Relaxed structures: PtAu

Films of PtAu were cut with (001), (100), (110) or (101) faces. Each has the bulk's composition, and bare surfaces. Indices refer to the conventional cell of the ordered crystal (P4/nmm). On the cubic axes of the simpler crystal in which Pt and Au aren't told apart, (001) is of the type {100}, (100) is of the type {110}, (110) is of the type {100} and (101) is of the type {221}. The in-plane lattice was held at the bulk's, and all atoms relaxed.

PtAu (P4/nmm), relaxed in PBEsol:
{"group": "P4/nmm", "origin": 2, "cell": {"a": 2.802, "c": 8.142}, "sites": [["Au", "2c", 0.25, 0.25, 0.3694], ["Pt", "2c", 0.25, 0.25, 0.8816]]}

The (001) surface of PtAu (P4/nmm), 8.1 Å film, relaxed in PBEsol:
4
Lattice="2.8019 0 0 0 2.8019 0 0 0 19.018" pbc="T T F"
Au 1.401 0 6.522
Pt 0 1.401 8.546
Pt 1.401 0 10.472
Au 0 1.401 12.496

The (001) surface of PtAu (P4/nmm), 8.1 Å film, relaxed in r2SCAN:
4
Lattice="2.8184 0 0 0 2.8184 0 0 0 19.018" pbc="T T F"
Au 1.409 0 6.493
Pt 0 1.409 8.539
Pt 1.409 0 10.479
Au 0 1.409 12.525

The (100) surface of PtAu (P4/nmm), 11.2 Å film, relaxed in PBEsol:
16
Lattice="2.8019 0 0 0 8.1421 0 0 0 22.8065" pbc="T T F"
Au 1.401 5.303 6.479
Pt 1.401 0.974 6.749
Au 0 3.147 7.642
Pt 0 7.184 7.922
Au 1.401 5.136 9.309
Pt 1.401 0.997 9.361
Au 0 3.052 10.637
Pt 0 7.147 10.751
Pt 1.401 0.995 12.055
Au 1.401 5.09 12.17
Pt 0 7.145 13.445
Au 0 3.007 13.498
Pt 1.401 0.959 14.885
Au 1.401 4.995 15.164
Pt 0 7.168 16.057
Au 0 2.839 16.328

The (110) surface of PtAu (P4/nmm), 7.9 Å film, relaxed in PBEsol:
16
Lattice="8.1421 0 0 0 3.9624 0 0 0 18.9436" pbc="T T F"
Au 5.171 0.991 6.418
Au 2.971 2.972 6.418
Pt 0.947 0.991 6.648
Pt 7.195 2.972 6.648
Au 3.067 0.991 8.439
Au 5.075 2.972 8.439
Pt 7.13 0.991 8.527
Pt 1.012 2.972 8.527
Pt 1.012 0.991 10.417
Pt 7.13 2.972 10.417
Au 5.075 0.991 10.504
Au 3.067 2.972 10.504
Pt 7.195 0.991 12.296
Pt 0.947 2.972 12.296
Au 2.971 0.991 12.525
Au 5.171 2.972 12.525

The (110) surface of PtAu (P4/nmm), 7.9 Å film, relaxed in r2SCAN:
16
Lattice="8.2329 0 0 0 3.9858 0 0 0 18.9436" pbc="T T F"
Au 5.246 0.996 6.385
Au 2.987 2.989 6.385
Pt 0.954 0.996 6.644
Pt 7.279 2.989 6.644
Au 3.107 0.996 8.425
Au 5.126 2.989 8.425
Pt 7.204 0.996 8.53
Pt 1.029 2.989 8.53
Pt 1.029 0.996 10.414
Pt 7.204 2.989 10.414
Au 5.126 0.996 10.518
Au 3.107 2.989 10.518
Pt 7.279 0.996 12.3
Pt 0.954 2.989 12.3
Au 2.987 0.996 12.559
Au 5.246 2.989 12.559

The (101) surface of PtAu (P4/nmm), 10.6 Å film, relaxed in PBEsol:
16
Lattice="8.6107 0 0 0 2.8019 0 0 0 22.964" pbc="T T F"
Au 2.547 1.401 6.533
Pt 0.287 0 7.269
Pt 6.769 1.401 7.924
Au 4.395 0 8.226
Au 1.909 1.401 9.207
Pt 8.154 0 9.948
Pt 5.839 1.401 10.45
Au 3.484 0 11.054
Au 1.024 1.401 11.91
Pt 7.279 0 12.514
Pt 4.965 1.401 13.016
Au 2.599 0 13.757
Au 0.113 1.401 14.738
Pt 6.349 0 15.039
Pt 4.221 1.401 15.695
Au 1.961 0 16.431

The (101) surface of PtAu (P4/nmm), 10.6 Å film, relaxed in r2SCAN:
16
Lattice="8.702 0 0 0 2.8184 0 0 0 22.964" pbc="T T F"
Au 2.486 1.409 6.494
Pt 0.222 0 7.263
Pt 6.791 1.409 7.892
Au 4.406 0 8.128
Au 1.884 1.409 9.203
Pt 8.207 0 9.971
Pt 5.881 1.409 10.421
Au 3.52 0 11.023
Au 1.036 1.409 11.941
Pt 7.377 0 12.543
Pt 5.051 1.409 12.993
Au 2.672 0 13.761
Au 0.15 1.409 14.836
Pt 6.467 0 15.072
Pt 4.334 1.409 15.701
Au 2.07 0 16.47
